Relaxed structures from a DFT study of interstitial W in CaF2 (Fm-3m)

They can include metastable forms and reference structures, such as a clean host or a free molecule. Learned potentials proposed many of the starting structures, and made any amorphous part.

A periodic cell (Ca20F40W, charge +4, atomic moments summing to 1.9 μB), relaxed in r2SCAN:
61
Lattice="-2.7192 5.4383 8.1575 8.1575 5.4383 2.7192 -8.1575 5.4383 -2.7192" pbc="T T T"
F -6.749 6.77 -1.331
Ca -2.719 2.719 -0.004
Ca -5.384 5.412 -0.048
Ca -0.055 5.409 0.043
Ca -2.72 8.157 -0.003
F -4.073 4.082 1.313
F -4.128 6.781 1.331
F 1.312 6.769 1.325
F -4.128 9.533 1.331
F 1.312 9.544 1.324
F -1.386 4.095 1.408
F 1.408 4.106 1.388
F -1.401 6.793 1.352
F -1.401 9.521 1.353
F -6.962 6.961 1.527
Ca 0.022 2.718 2.391
Ca -2.765 5.466 2.66
Ca 2.774 5.464 2.671
W -8.152 8.155 2.716
Ca -5.114 8.157 2.736
Ca -0.068 8.157 2.665
Ca -2.765 10.848 2.661
Ca 8.102 5.466 2.763
F -9.353 9.349 3.903
F -6.97 9.352 3.911
F 1.373 6.796 4.009
F 4.084 6.793 4.033
F 1.373 9.518 4.009
F -4.048 12.207 4.027
F -4.111 6.769 4.123
F -1.426 6.795 4.065
F 6.771 6.78 4.126
F -4.11 9.544 4.124
F -1.427 9.518 4.064
F -1.189 3.911 4.242
F 1.196 3.913 4.247
F -1.19 12.401 4.243
Ca 0.002 5.801 5.435
Ca 2.772 8.157 5.367
Ca 0.001 10.513 5.435
Ca -3.05 13.594 5.416
Ca -2.771 8.156 5.504
Ca -5.393 10.903 5.49
F -1.195 12.401 6.623
F 1.189 12.4 6.631
F -6.772 9.534 6.746
F 4.111 9.545 6.747
F -4.083 6.793 6.837
F 1.427 6.797 6.807
F -4.083 9.52 6.837
F 1.427 9.517 6.806
F -6.756 12.231 6.799
F -4.03 12.217 6.823
F -1.371 6.794 6.861
F -1.371 9.518 6.862
Ca 0.069 8.157 8.207
Ca 2.764 10.848 8.209
Ca -0.02 13.595 8.481
F 1.402 9.521 9.518
F 4.127 9.534 9.541
F 1.386 12.218 9.465

A periodic cell (Ca20F40W, charge +2), relaxed in r2SCAN:
61
Lattice="-2.7192 5.4383 8.1575 8.1575 5.4383 2.7192 -8.1575 5.4383 -2.7192" pbc="T T T"
F -6.769 6.777 -1.355
Ca -2.719 2.719 -0.004
Ca -5.417 5.434 -0.011
Ca -0.021 5.433 0.005
Ca -2.719 8.157 -0.003
F -4.073 4.081 1.342
F -4.086 6.782 1.347
F 1.331 6.777 1.35
F -4.086 9.532 1.347
F 1.331 9.537 1.349
F -1.369 4.094 1.363
F 1.388 4.099 1.364
F -1.375 6.794 1.351
F -6.883 6.884 1.448
F -1.375 9.52 1.351
Ca 0.011 2.719 2.504
Ca -2.726 5.441 2.696
Ca 2.741 5.442 2.709
Ca 8.136 5.442 2.724
W -8.158 8.156 2.718
Ca -5.227 8.156 2.727
Ca -0.035 8.157 2.689
Ca -2.726 10.872 2.696
F 1.371 6.802 4.041
F -9.433 9.43 3.984
F -6.89 9.43 3.99
F 1.371 9.512 4.041
F -4.072 12.215 4.048
F -4.086 6.776 4.104
F -1.395 6.802 4.065
F 4.085 6.795 4.061
F 6.788 6.781 4.082
F -4.085 9.537 4.104
F -1.395 9.511 4.065
F -1.268 3.991 4.16
F 1.274 3.992 4.168
F -1.268 12.322 4.16
Ca 0 5.661 5.436
Ca 2.747 8.157 5.401
Ca 0 10.653 5.435
Ca -2.93 13.594 5.426
Ca -2.747 8.156 5.47
Ca -5.431 10.879 5.455
F -1.276 12.321 6.704
F 1.267 12.322 6.711
F -4.084 6.794 6.81
F -1.371 6.802 6.831
F 1.395 6.803 6.806
F -6.788 9.533 6.787
F -4.084 9.519 6.809
F -1.37 9.511 6.83
F 1.395 9.511 6.805
F 4.087 9.536 6.768
F -6.782 12.232 6.8
F -4.071 12.219 6.805
Ca 0.035 8.157 8.182
Ca 2.727 10.871 8.175
Ca -0.012 13.594 8.365
F 1.375 9.52 9.52
F 4.086 9.532 9.524
F 1.37 12.219 9.506

A periodic cell (Ca20F40W), relaxed in r2SCAN:
61
Lattice="-2.7192 5.4383 8.1575 8.1575 5.4383 2.7192 -8.1575 5.4383 -2.7192" pbc="T T T"
F -6.741 6.782 -1.464
Ca -5.307 5.337 -0.107
Ca -2.719 2.718 -0.003
Ca -2.718 8.157 -0.004
F -6.539 6.507 1.117
F -4.035 4.032 1.349
F -1.32 4.071 1.337
F 1.383 4.092 1.348
F -3.942 6.726 1.319
F -4.09 9.509 1.336
F 4.042 4.088 1.362
F -1.323 6.787 1.352
F 1.337 6.785 1.365
F 4.04 6.804 1.376
F -1.404 9.517 1.393
F 1.303 9.531 1.46
Ca 0.11 2.635 2.614
Ca -5.327 8.036 2.615
Ca -2.671 5.395 2.708
Ca 2.696 5.434 2.732
Ca -0.019 8.119 2.728
W -8.149 8.153 2.713
Ca -2.746 10.877 2.745
Ca 8.026 5.538 2.82
F -6.838 9.457 3.996
F -1.286 4.008 4.101
F 1.304 4.013 4.133
F 1.329 6.724 4.1
F -4.084 6.766 4.082
F -1.412 6.796 4.077
F 4.064 6.771 4.08
F 1.412 9.348 4.069
F -4.101 9.509 4.054
F -1.371 9.514 4.053
F -4.059 12.24 4.096
F 6.725 6.828 4.153
F -1.321 12.295 4.156
F -9.771 9.807 4.319
Ca 0.116 10.759 5.322
Ca 2.747 8.122 5.439
Ca -2.747 8.193 5.432
Ca -5.411 10.876 5.405
Ca -0.116 5.554 5.548
Ca -2.839 13.715 5.538
F -6.724 9.486 6.719
F -1.302 12.305 6.733
F -4.123 6.843 6.803
F 1.369 6.8 6.817
F -1.413 6.966 6.802
F -4.063 9.542 6.79
F 1.411 9.517 6.795
F 4.082 9.549 6.788
F -1.329 9.59 6.77
F -6.754 12.234 6.759
F -4.069 12.241 6.816
F 1.288 12.302 6.773
Ca 0.019 8.195 8.143
Ca -2.695 10.882 8.136
Ca 2.672 10.916 8.164
Ca -0.11 13.678 8.256
F 3.944 9.589 9.555

A periodic cell (Ca20F40W, charge +6), relaxed in r2SCAN:
61
Lattice="-2.7192 5.4383 8.1575 8.1575 5.4383 2.7192 -8.1575 5.4383 -2.7192" pbc="T T T"
F -6.763 6.813 -1.244
Ca -5.333 5.414 -0.142
Ca -2.688 8.156 -0.133
Ca -2.659 2.721 0.028
Ca -0.089 5.343 0.06
F -4.064 4.085 1.229
F -4.135 6.772 1.192
F -4.149 9.529 1.196
F 1.249 6.71 1.294
F -1.453 6.78 1.254
F -1.459 9.532 1.258
F 1.25 9.607 1.29
F -1.353 4.068 1.548
F 1.393 4.061 1.468
F -6.992 9.266 1.991
F -7.002 6.954 2.053
Ca 0.048 2.717 2.496
Ca -0.164 8.156 2.54
Ca -2.814 5.497 2.562
Ca 2.82 5.456 2.58
Ca -4.927 8.139 2.621
Ca -2.831 10.815 2.56
Ca 8.059 5.53 2.781
W -8.165 8.155 3.106
F 1.388 6.814 3.869
F 4.091 6.79 3.947
F 1.378 9.502 3.865
F -4.043 12.19 3.91
F -1.487 6.814 3.963
F -1.511 9.493 3.96
F -4.131 6.756 4.078
F -4.166 9.551 4.073
F -6.583 8.068 4.207
F -8.06 9.755 4.171
F 6.8 6.803 4.271
F -1.148 12.471 4.695
F -1.14 3.913 4.755
Ca -0.007 6.026 5.324
Ca 2.78 8.162 5.252
Ca -0.03 10.285 5.313
Ca -3.215 13.618 5.282
Ca -2.832 8.151 5.493
Ca -5.363 10.922 5.461
F 4.098 9.578 6.619
F 1.46 6.818 6.725
F 1.446 9.533 6.717
F -6.696 9.555 6.731
F -6.736 12.236 6.706
F -3.948 12.191 6.746
F -4.094 6.806 6.849
F -1.391 6.786 6.841
F -4.088 9.514 6.845
F -1.395 9.498 6.838
F -0.096 11.988 6.899
F -1.578 13.684 6.903
Ca 0.068 8.154 8.174
Ca 2.786 10.846 8.171
Ca -0.03 13.599 8.841
F 1.419 9.517 9.422
F 4.175 9.578 9.469
F 1.453 12.193 9.451

A periodic cell (Ca20F40W, charge +1, atomic moments summing to 0.9 μB), relaxed in r2SCAN:
61
Lattice="-2.7192 5.4383 8.1575 8.1575 5.4383 2.7192 -8.1575 5.4383 -2.7192" pbc="T T T"
F -6.755 6.777 -1.427
Ca -2.72 2.719 -0.004
Ca -5.373 5.392 -0.046
Ca -2.718 8.157 -0.004
F -6.667 6.65 1.241
F -4.054 4.057 1.349
F -3.996 6.753 1.335
F -4.084 9.524 1.341
F -1.341 4.073 1.365
F 1.382 4.094 1.353
F 4.064 4.09 1.361
F -1.346 6.785 1.352
F 1.336 6.78 1.362
F -1.385 9.513 1.369
F 1.315 9.538 1.421
Ca 0.064 2.671 2.556
Ca -2.698 5.417 2.708
Ca 2.721 5.438 2.716
W -8.15 8.149 2.709
Ca -5.272 8.094 2.665
Ca -0.026 8.134 2.713
Ca -2.735 10.87 2.716
Ca 8.093 5.481 2.758
F -6.892 9.454 4.007
F 1.304 3.977 4.138
F 1.353 6.743 4.073
F -4.083 6.774 4.094
F -1.405 6.802 4.069
F 4.077 6.783 4.067
F 6.758 6.797 4.111
F 1.393 9.406 4.059
F -4.11 9.52 4.074
F -1.39 9.513 4.057
F -4.05 12.229 4.077
F -1.271 12.296 4.144
F -1.287 4.013 4.16
F -9.644 9.661 4.189
Ca 2.749 8.134 5.422
Ca -2.747 8.18 5.449
Ca 0.062 10.7 5.373
Ca -5.423 10.882 5.437
Ca -0.059 5.621 5.496
Ca -2.893 13.656 5.484
F -1.303 12.343 6.732
F 1.288 12.299 6.716
F -4.103 6.819 6.804
F 1.39 6.802 6.815
F -1.394 6.908 6.813
F -6.756 9.517 6.761
F -4.075 9.529 6.804
F 1.403 9.511 6.8
F 4.081 9.541 6.775
F -1.35 9.573 6.798
F -6.772 12.239 6.783
F -4.074 12.226 6.812
Ca 0.027 8.178 8.159
Ca -2.72 10.878 8.155
Ca 2.699 10.895 8.163
Ca -0.063 13.643 8.323
F 3.997 9.56 9.535
F 1.343 12.239 9.506

A periodic cell (Ca20F40W, charge +3, atomic moments summing to 0.9 μB), relaxed in r2SCAN:
61
Lattice="-2.7192 5.4383 8.1575 8.1575 5.4383 2.7192 -8.1575 5.4383 -2.7192" pbc="T T T"
F -6.762 6.776 -1.336
Ca -2.719 2.719 -0.004
Ca -5.401 5.421 -0.03
Ca -0.037 5.42 0.025
Ca -2.719 8.157 -0.004
F -4.073 4.083 1.327
F -4.11 6.783 1.339
F 1.325 6.775 1.332
F -4.11 9.531 1.339
F 1.325 9.538 1.331
F -1.377 4.093 1.388
F 1.395 4.1 1.382
F -1.388 6.792 1.35
F -1.388 9.521 1.351
F -6.931 6.908 1.497
Ca 0.012 2.719 2.466
Ca -2.747 5.455 2.678
Ca 2.756 5.455 2.689
Ca 8.12 5.455 2.745
W -8.157 8.157 2.717
Ca -5.188 8.157 2.728
Ca -0.048 8.157 2.666
Ca -2.747 10.858 2.678
F -9.384 9.405 3.937
F -6.937 9.406 3.943
F 1.374 6.806 4.023
F 4.085 6.793 4.047
F 1.374 9.508 4.023
F -4.053 12.213 4.041
F -4.105 6.774 4.11
F -1.414 6.806 4.061
F 6.78 6.782 4.107
F -4.104 9.538 4.111
F -1.414 9.507 4.061
F -1.219 3.966 4.209
F 1.227 3.967 4.215
F -1.22 12.347 4.21
Ca 0 5.762 5.435
Ca 2.77 8.157 5.388
Ca -0.001 10.551 5.434
Ca -2.97 13.594 5.425
Ca -2.77 8.156 5.484
Ca -5.41 10.894 5.473
F -1.227 12.346 6.656
F 1.22 12.347 6.663
F -4.084 6.792 6.824
F -1.374 6.806 6.848
F 1.413 6.807 6.808
F -6.78 9.533 6.764
F -4.084 9.521 6.823
F -1.374 9.507 6.848
F 1.413 9.507 6.808
F 4.106 9.538 6.761
F -6.769 12.23 6.8
F -4.048 12.22 6.814
Ca 0.049 8.157 8.204
Ca 2.747 10.858 8.192
Ca -0.011 13.595 8.405
F 1.389 9.521 9.52
F 4.11 9.531 9.533
F 1.378 12.219 9.483

A periodic cell (Ca20F40W, charge +5, atomic moments summing to 1 μB), relaxed in r2SCAN:
61
Lattice="-2.7192 5.4383 8.1575 8.1575 5.4383 2.7192 -8.1575 5.4383 -2.7192" pbc="T T T"
F -6.769 6.809 -1.229
Ca -5.345 5.396 -0.125
Ca -2.687 8.158 -0.127
Ca -2.662 2.721 0.031
Ca -0.074 5.35 0.055
F -4.108 6.764 1.192
F -4.11 9.544 1.194
F -4.058 4.086 1.258
F 1.269 6.72 1.3
F -1.432 6.784 1.262
F -1.434 9.528 1.268
F 1.27 9.598 1.3
F -1.349 4.072 1.541
F 1.389 4.069 1.485
F -6.979 6.936 1.975
F -6.945 9.328 1.961
Ca -0.118 8.155 2.546
Ca 0.04 2.721 2.57
Ca -2.798 5.494 2.579
Ca 2.813 5.476 2.599
Ca -4.944 8.151 2.606
Ca -2.811 10.82 2.58
Ca 8.075 5.522 2.776
W -8.155 8.16 3.073
F 1.397 6.82 3.89
F 1.39 9.489 3.889
F -4.077 12.173 3.918
F -1.477 6.833 3.962
F 4.099 6.793 3.979
F -1.496 9.478 3.958
F -4.113 6.753 4.072
F -4.138 9.557 4.075
F -6.538 8.069 4.18
F -8.072 9.792 4.154
F 6.806 6.802 4.265
F -1.168 3.929 4.683
F -1.2 12.418 4.678
Ca -0.009 5.983 5.328
Ca 2.777 8.161 5.278
Ca -0.024 10.321 5.321
Ca -3.215 13.607 5.286
Ca -2.839 8.152 5.483
Ca -5.4 10.893 5.453
F 4.079 9.588 6.631
F 1.443 6.833 6.745
F 1.44 9.512 6.743
F -6.755 12.233 6.717
F -4.094 6.804 6.845
F -1.404 6.798 6.839
F -6.706 9.543 6.758
F -4.091 9.516 6.84
F -1.405 9.484 6.837
F -3.995 12.175 6.751
F -0.081 11.952 6.872
F -1.624 13.672 6.878
Ca 0.041 8.155 8.191
Ca 2.757 10.871 8.168
Ca -0.015 13.598 8.704
F 1.4 9.52 9.433
F 4.14 9.586 9.47
F 1.445 12.208 9.48

A periodic cell (Ca20F40W, charge +5, atomic moments summing to 1 μB), relaxed in r2SCAN:
61
Lattice="-2.7192 5.4383 8.1575 8.1575 5.4383 2.7192 -8.1575 5.4383 -2.7192" pbc="T T T"
Ca -8.092 5.443 -2.66
F -4.12 6.825 -1.273
F -6.71 6.858 -1.303
Ca -2.64 2.604 0.001
Ca -0.041 5.428 0.075
Ca -2.416 8.114 0.093
Ca -5.583 5.176 0.158
Ca -5.42 8.029 0.184
F -4.096 3.909 1.186
F -4.062 6.64 1.234
F -6.894 6.676 1.196
F 3.982 6.838 1.334
F -1.391 4.022 1.352
F 1.242 6.837 1.404
F -1.367 9.545 1.45
F 1.431 9.463 1.405
F -1.347 6.743 1.465
F 1.422 4.046 1.706
F -6.612 9.188 1.819
F 4.1 4.081 1.851
F -4.308 9.108 1.967
Ca -0.242 2.677 2.726
Ca -2.755 5.384 2.656
Ca 2.642 5.741 2.718
Ca -0.129 8.143 2.842
Ca -2.633 10.958 2.783
W -5.567 8.64 3.42
F -6.991 7.356 3.608
F -4.483 7.113 3.849
F -6.771 10.06 3.979
F -1.302 4.158 4.065
F 4.092 6.666 4.126
F 6.817 6.748 4.063
F -1.689 6.857 4.136
F -9.428 9.564 4.107
F -4.04 12.321 4.103
F -1.398 12.273 4.133
F 1.257 6.729 4.152
F 1.266 9.408 4.229
F -1.464 9.54 4.169
F -4.102 9.686 4.207
F -5.846 8.478 5.338
Ca -0.25 5.653 5.436
Ca -0.092 10.881 5.437
Ca 2.75 8.179 5.488
Ca -2.658 13.683 5.451
Ca -2.755 8.26 5.613
Ca -5.362 11.223 5.552
F -4.05 6.78 6.768
F 4.044 9.656 6.812
F -1.373 12.203 6.83
F -1.41 6.896 6.888
F 1.364 7.033 6.862
F -1.436 9.566 6.907
F -4.247 9.654 6.88
F -3.96 12.326 6.855
F 1.271 9.83 6.997
Ca -0.035 8.257 8.057
Ca -0.209 13.5 8.161
Ca 2.753 10.814 8.351
F 4.151 9.529 9.584

A periodic cell (Ca20F40W), relaxed in r2SCAN:
61
Lattice="-2.7192 5.4383 8.1575 8.1575 5.4383 2.7192 -8.1575 5.4383 -2.7192" pbc="T T T"
F -4.083 6.749 -1.359
F -6.689 6.81 -1.41
Ca -2.666 2.698 -0.214
Ca -2.719 8.18 -0.141
Ca -5.398 5.418 -0.034
F -3.981 4.051 1.295
F 1.362 4.113 1.304
F -6.796 6.796 1.319
F -1.299 6.813 1.297
F 1.396 6.821 1.313
F -4.09 6.86 1.293
F -4.077 9.549 1.312
F -1.307 9.45 1.317
F 1.41 9.527 1.31
F -1.428 4.04 1.389
F 3.991 4.147 1.412
Ca 0.159 2.706 2.629
Ca -2.651 10.744 2.607
Ca 2.714 5.49 2.706
Ca -2.713 5.661 2.663
Ca -5.437 8.174 2.697
Ca 0.058 8.174 2.67
F -1.359 4.051 3.942
F 6.927 6.727 3.942
F -3.942 12.193 3.886
F -1.434 12.368 3.942
F 1.378 4.092 4.034
F -4.109 6.77 4.047
F -1.325 6.848 4.048
F 1.379 6.808 4.046
F -9.49 9.523 4.001
F -6.773 9.53 4.021
F -4.053 9.506 4.039
F 1.381 9.549 4.03
F -1.317 9.555 4.038
F 4.176 6.923 4.094
Ca -0.013 5.419 5.372
Ca -2.694 8.178 5.41
W 5.403 8.244 5.42
Ca -5.423 10.964 5.377
Ca -0.05 10.96 5.372
Ca 2.54 8.213 5.584
Ca -2.917 13.649 5.559
F 1.268 6.705 6.733
F -4.042 6.808 6.68
F -1.334 6.83 6.748
F -6.768 9.525 6.712
F -4.047 9.543 6.749
F 1.204 9.687 6.697
F -1.374 12.259 6.741
F -1.374 9.532 6.755
F -4.058 12.152 6.839
F 1.359 12.279 6.751
F 2.84 8.359 7.971
Ca -2.606 5.468 8.106
Ca 0.114 8.184 8.119
Ca 2.696 10.772 8.129
Ca -2.676 10.882 8.119
Ca 0.027 13.608 8.087
F 1.366 12.223 9.467
F 4.129 9.672 9.619

A periodic cell (Ca39F78W, charge +4, atomic moments summing to 1.9 μB), relaxed in r2SCAN:
118
Lattice="-8.1575 5.4383 8.1575 -8.1575 -8.1575 5.4383 8.1575 5.4383 8.1575" pbc="T T T"
F -1.349 -1.375 1.343
Ca -2.657 -0.082 2.659
F -1.397 1.329 4.048
F -4.079 -4.08 4.077
F -1.358 -1.369 4.075
F -4.055 -1.344 4.054
F 1.339 1.378 4.071
F -4.251 1.516 4.257
Ca -2.694 -2.744 5.431
Ca -5.44 -0.364 5.447
Ca 0.029 -0.026 5.408
W -5.436 2.719 5.437
Ca -2.365 2.72 5.438
Ca 2.72 2.719 5.438
Ca -5.438 -5.377 5.481
F -6.629 1.539 6.641
F -4.25 1.535 6.642
F -6.628 3.922 6.618
F -4.247 3.919 6.616
F -6.798 -6.762 6.792
F -6.792 -4.024 6.809
F -4.087 -4.024 6.806
F -6.828 -1.318 6.85
F -4.05 -1.319 6.847
F -1.372 -1.341 6.782
F -1.393 1.327 6.83
F 1.338 1.354 6.779
F -1.394 4.107 6.838
F 1.338 4.062 6.804
F 4.099 4.06 6.806
Ca -8.128 -5.41 8.131
Ca 2.718 5.372 8.145
Ca -5.438 -2.737 8.229
Ca -8.221 -0.062 8.243
Ca -2.658 -0.061 8.242
Ca 0.033 2.687 8.189
Ca -5.435 2.729 8.521
F -6.821 -4.072 9.539
F -4.058 -4.073 9.535
F -9.551 -4.046 9.488
F -9.53 -1.377 9.535
F -1.349 -1.377 9.534
F -6.824 1.336 9.503
F -4.053 1.335 9.5
F 1.364 1.304 9.509
F -9.52 1.357 9.525
F -1.359 1.355 9.53
F 1.357 4.043 9.525
F 4.08 4.042 9.522
F -6.829 4.127 9.472
F -4.051 4.129 9.476
F -1.371 4.063 9.501
F -6.8 -1.354 9.554
F -4.078 -1.352 9.555
Ca 2.717 2.658 10.834
Ca -0.058 5.357 10.814
Ca -8.132 -2.693 10.906
Ca -2.751 -2.694 10.908
Ca -10.851 0.025 10.882
Ca -5.437 -0.04 10.935
Ca -0.027 0.027 10.886
Ca -8.187 2.714 10.901
Ca -2.696 2.712 10.899
Ca -5.439 5.505 10.889
F -1.362 -1.35 12.239
F -9.515 -1.349 12.241
F -9.517 1.359 12.238
F -6.797 1.359 12.235
F -4.081 1.359 12.24
F -1.363 1.362 12.237
F 1.359 1.36 12.239
F -6.792 4.087 12.184
F -4.085 4.086 12.184
F -1.363 4.069 12.233
F 1.336 4.092 12.21
F -4.058 6.814 12.23
F -1.327 6.767 12.196
F -12.212 -1.376 12.263
F -6.795 -1.368 12.288
F -4.086 -1.369 12.289
F 1.525 6.958 12.417
Ca -5.443 2.76 13.54
Ca -8.182 0.008 13.574
Ca -2.691 0.004 13.573
Ca -0.027 2.693 13.591
Ca -2.747 5.412 13.568
Ca -0.361 8.156 13.594
Ca -10.818 -2.639 13.659
Ca -0.062 -2.636 13.657
F -12.234 -1.323 14.947
F -9.52 1.363 14.944
F -1.358 1.362 14.949
F -6.801 4.073 14.918
F -4.078 4.072 14.92
F -1.347 4.094 14.94
F -4.056 6.79 14.933
F -6.826 -1.408 14.998
F -4.048 -1.409 15.001
F -9.506 -1.342 14.974
F -1.368 -1.345 14.973
F -6.824 1.387 14.975
F -4.051 1.384 14.97
F -1.324 6.764 14.986
F -1.322 9.546 14.988
Ca -5.439 -0.008 15.951
Ca -8.221 2.783 16.23
Ca -2.657 2.779 16.233
Ca -5.442 5.456 16.244
Ca -10.912 0.032 16.285
Ca -2.749 8.128 16.34
F -9.486 1.394 17.642
F -6.83 4.037 17.628
F -4.051 4.038 17.623
F -4.086 6.745 17.664
F -6.632 1.182 17.832
F -4.252 1.182 17.829
Ca -5.436 3.083 19.026
F -6.821 4.063 20.419

A periodic cell (Ca39F78W, charge +2), relaxed in r2SCAN:
118
Lattice="-8.1575 5.4383 8.1575 -8.1575 -8.1575 5.4383 8.1575 5.4383 8.1575" pbc="T T T"
F -1.358 -1.362 1.361
Ca -2.695 -0.035 2.697
F -4.077 -4.079 4.078
F -4.063 -1.357 4.066
F -1.36 -1.363 4.081
F -1.368 1.341 4.057
F 1.352 1.368 4.076
F -4.171 1.447 4.174
Ca -2.705 -2.733 5.439
Ca -5.439 -0.215 5.443
Ca 0.019 -0.017 5.428
W -5.439 2.719 5.438
Ca -2.503 2.718 5.439
Ca 2.72 2.718 5.438
Ca -5.438 -5.408 5.456
F -6.706 1.454 6.712
F -4.169 1.456 6.711
F -6.708 3.991 6.703
F -4.169 3.992 6.701
F -6.798 -6.78 6.794
F -6.794 -4.055 6.802
F -4.084 -4.054 6.804
F -1.359 -1.358 6.797
F -6.817 -1.347 6.826
F -4.058 -1.345 6.826
F -1.367 1.335 6.815
F 1.352 1.357 6.79
F -1.37 4.096 6.824
F 1.351 4.069 6.799
F 4.087 4.069 6.802
Ca -8.139 -5.428 8.141
Ca 2.719 5.401 8.149
Ca -5.439 -2.728 8.195
Ca -8.182 -0.024 8.193
Ca -2.694 -0.024 8.193
Ca 0.019 2.708 8.175
Ca -5.437 2.722 8.373
F -9.526 -4.056 9.5
F -6.807 -4.077 9.527
F -4.071 -4.076 9.525
F -9.519 -1.362 9.522
F -6.797 -1.355 9.534
F -4.081 -1.353 9.534
F -1.359 -1.362 9.519
F -6.815 1.345 9.518
F -4.062 1.345 9.515
F 1.365 1.334 9.511
F -9.517 1.361 9.52
F -1.36 1.361 9.521
F -6.816 4.107 9.502
F -4.059 4.108 9.504
F -1.361 4.075 9.515
F 1.359 4.062 9.524
F 4.079 4.062 9.523
Ca -8.14 -2.703 10.888
Ca -2.738 -2.702 10.887
Ca -10.862 0.014 10.878
Ca -5.439 -0.019 10.908
Ca -0.015 0.014 10.877
Ca -8.173 2.719 10.892
Ca -2.704 2.718 10.892
Ca 2.719 2.689 10.858
Ca -0.025 5.404 10.852
Ca -5.438 5.475 10.886
F -9.517 -1.355 12.233
F -1.36 -1.356 12.235
F -9.518 1.361 12.239
F -6.799 1.36 12.237
F -4.078 1.358 12.238
F -1.36 1.359 12.236
F 1.358 1.36 12.237
F -6.794 4.083 12.211
F -4.082 4.083 12.212
F -1.36 4.075 12.239
F 1.344 4.081 12.219
F -4.069 6.806 12.233
F -1.351 6.78 12.211
F -12.22 -1.363 12.252
F -6.795 -1.365 12.262
F -4.083 -1.367 12.261
F 1.448 6.886 12.332
Ca -10.852 -2.685 13.62
Ca -0.025 -2.685 13.62
Ca -8.174 0.001 13.582
Ca -2.704 -0.001 13.582
Ca -5.438 2.737 13.566
Ca -0.015 2.704 13.596
Ca -2.737 5.421 13.585
Ca -0.218 8.157 13.595
F -12.237 -1.342 14.948
F -6.797 4.073 14.938
F -4.078 4.072 14.94
F -4.068 6.794 14.945
F -9.516 -1.357 14.959
F -6.817 -1.387 14.968
F -4.06 -1.388 14.972
F -1.36 -1.358 14.957
F -9.518 1.357 14.952
F -6.815 1.376 14.959
F -4.061 1.374 14.956
F -1.361 1.356 14.954
F -1.355 4.08 14.953
F -1.351 6.773 14.974
F -1.351 9.534 14.98
Ca -5.439 -0.002 16.1
Ca -10.895 0.011 16.298
Ca -8.183 2.744 16.28
Ca -2.693 2.743 16.28
Ca -5.438 5.447 16.277
Ca -2.738 8.147 16.332
F -6.818 4.065 17.647
F -4.058 4.064 17.646
F -9.511 1.384 17.659
F -4.083 6.774 17.67
F -6.709 1.264 17.761
F -4.171 1.264 17.761
Ca -5.438 2.934 19.03
F -6.814 4.076 20.407

A periodic cell (Ca39F78W), relaxed in r2SCAN:
118
Lattice="-8.1575 5.4383 8.1575 -8.1575 -8.1575 5.4383 8.1575 5.4383 8.1575" pbc="T T T"
Ca -2.675 -0.153 2.657
F -3.95 1.287 3.938
F -1.441 1.459 3.989
F -4.081 -4.07 4.066
F -4.088 -1.37 4.067
F -1.337 -1.355 4.07
F 1.344 1.326 4.08
F -5.301 2.888 5.286
Ca -5.424 -5.458 5.406
Ca -2.741 -2.72 5.432
Ca -0.019 0.007 5.434
Ca -5.446 0.073 5.437
Ca 2.713 2.711 5.438
Ca -2.933 2.753 5.619
F -6.738 -6.828 6.771
F -6.812 -4.075 6.755
F -4.096 -4.089 6.786
F -6.798 -1.363 6.784
F -4.091 -1.381 6.784
F -1.391 -1.341 6.768
F -6.861 1.311 6.847
F -1.38 1.357 6.773
F 1.339 1.362 6.788
F -1.371 4.096 6.783
F 1.349 4.076 6.79
F 4.055 4.064 6.792
F -4.088 1.254 6.905
F -6.885 4.089 6.87
F -4.057 4.208 6.969
Ca -8.019 -5.474 8.115
Ca -5.442 -2.716 8.137
Ca -5.462 2.714 8.106
Ca -0.025 2.716 8.135
Ca -8.163 -0.012 8.163
Ca -2.725 -0.025 8.178
F -9.511 -4.127 9.43
F -6.794 -4.086 9.511
F -4.108 -4.092 9.503
F -9.517 -1.358 9.549
F -6.809 -1.38 9.51
F -4.093 -1.378 9.517
F -1.378 -1.367 9.502
F -9.528 1.328 9.517
F -6.801 1.34 9.525
F -4.087 1.35 9.535
F -1.363 1.349 9.512
F 1.349 1.375 9.498
F -9.497 3.994 9.481
F -6.793 4.057 9.537
F -1.367 4.067 9.502
F 1.348 4.072 9.501
F 4.063 4.079 9.477
F -4.074 4.066 9.56
Ca -2.731 -2.757 10.856
Ca -8.167 -2.736 10.876
Ca -10.889 0 10.898
Ca -5.451 -0.013 10.861
Ca 0.022 -0.017 10.851
Ca -8.14 2.689 10.872
Ca -2.729 2.709 10.863
Ca 2.708 2.714 10.866
Ca -5.425 5.402 10.876
Ca -0.025 5.406 10.859
F -6.806 -1.371 12.231
F -4.096 -1.395 12.236
F -1.348 -1.39 12.168
F -12.23 -1.341 12.235
F -9.502 -1.347 12.246
F -6.791 1.343 12.238
F -4.086 1.346 12.222
F 1.363 1.344 12.218
F -9.519 1.366 12.239
F -1.33 1.361 12.233
F -6.799 4.061 12.246
F -1.369 4.065 12.222
F 1.366 4.052 12.223
F 1.239 6.683 12.232
F -4.101 6.79 12.235
F -1.395 6.79 12.23
F -4.076 4.056 12.252
Ca -2.692 -0.036 13.444
Ca -10.853 -2.673 13.634
Ca -5.461 -2.72 13.592
Ca -8.145 0.005 13.605
Ca -5.447 2.705 13.598
Ca 0.019 2.734 13.568
Ca -2.727 5.445 13.572
Ca 0.037 8.148 13.606
F -1.279 -1.447 14.865
F -4.007 1.315 14.939
F -9.535 1.365 14.936
F -6.825 4.093 14.937
F -4.12 4.099 14.944
F -1.34 4.08 14.917
F -4.098 6.785 14.946
F -1.394 9.493 14.936
F -12.221 -1.359 14.965
F -6.778 -1.369 14.958
F -9.493 -1.342 14.972
F -4.002 -1.262 15.024
F -1.446 1.308 15.026
F -6.799 1.376 14.959
F -1.382 6.779 14.951
Ca -10.887 0.001 16.317
Ca -8.214 2.757 16.277
Ca -2.743 2.9 16.321
Ca -5.471 5.44 16.319
Ca -2.726 8.122 16.288
Ca 0.009 10.846 16.292
W -2.778 0.077 16.361
Ca -5.633 0.029 16.517
F -6.983 1.486 17.64
F -9.573 1.349 17.659
F -4.126 4.044 17.709
F -6.81 4.099 17.655
F -4.087 6.782 17.668
Ca -5.479 2.591 19.06
F -6.79 4.059 20.371
